Relaxed structures: CrSi

In CrSi, the spins of the Cr atoms were started parallel, alternating in sign from one plane of Cr to the next, or absent. The atoms, the lattice and the sizes of the moments relaxed in each state.

CrSi (P63/mmc), spins ferromagnetic, relaxed in PBE (VASP):
{"group": "P6_3/mmc", "cell": {"a": 4.144, "c": 4.652}, "sites": [["Cr", "2d", "1/3", "2/3", 0.75], ["Si", "2c", "1/3", "2/3", 0.25]]}

CrSi (P63/mmc), spins alternating (0001) planes, relaxed in PBE (VASP):
{"group": "P6_3/mmc", "cell": {"a": 4.145, "c": 4.597}, "sites": [["Cr", "2c", "1/3", "2/3", 0.25], ["Si", "2d", "1/3", "2/3", 0.75]]}

CrSi (started in P63/mmc), spins alternating (11-20) planes, relaxed in PBE (VASP):
{"group": "Cmcm", "cell": {"a": 4.099, "b": 7.155, "c": 4.594}, "sites": [["Cr", "4c", 0, 0.3283, 0.75], ["Si", "4c", 0, 0.3395, 0.25]]}

CrSi (P63/mmc), no spin, relaxed in PBE (VASP):
{"group": "P6_3/mmc", "cell": {"a": 4.051, "c": 4.59}, "sites": [["Cr", "2d", "1/3", "2/3", 0.75], ["Si", "2c", "1/3", "2/3", 0.25]]}
